Relaxed structures: Hf3N4

In Hf3N4, one N atom in 16 was replaced by C, Si or S. All runs used one cell of 28 atoms, in which the atoms and the lattice relaxed.

Si substituting for N in Hf3N4 (I-43d), 1 in 16, spin-polarized, relaxed in PBE (VASP):
{"group": "R3", "cell": {"a": 9.508, "c": 12.087}, "sites": [["Hf", "9b", 0.046, 0.2062, 0.9559], ["Hf", "9b", 0.0473, 0.2224, 0.448], ["Hf", "9b", 0.0487, 0.8371, 0.2072], ["Hf", "9b", 0.0514, 0.8272, 0.7164], ["N", "3a", 0, 0, 0.0628], ["N", "3a", 0, 0, 0.3069], ["N", "3a", 0, 0, 0.8237], ["N", "9b", 0.1211, 0.3823, 0.8139], ["N", "9b", 0.1212, 0.7448, 0.0609], ["N", "9b", 0.122, 0.7419, 0.5632], ["N", "9b", 0.1236, 0.3818, 0.3099], ["Si", "3a", 0, 0, 0.5802]]}

S substituting for N in Hf3N4 (I-43d), 1 in 16, relaxed in PBE (VASP):
{"group": "R3", "cell": {"a": 9.575, "c": 11.912}, "sites": [["Hf", "9b", 0.0424, 0.2265, 0.4518], ["Hf", "9b", 0.0441, 0.8364, 0.2094], ["Hf", "9b", 0.0473, 0.2052, 0.9568], ["Hf", "9b", 0.0478, 0.827, 0.7138], ["N", "3a", 0, 0, 0.0632], ["N", "3a", 0, 0, 0.3098], ["N", "3a", 0, 0, 0.815], ["N", "9b", 0.1207, 0.7484, 0.0624], ["N", "9b", 0.1223, 0.3746, 0.3107], ["N", "9b", 0.1234, 0.3785, 0.813], ["N", "9b", 0.1259, 0.7462, 0.5624], ["S", "3a", 0, 0, 0.571]]}
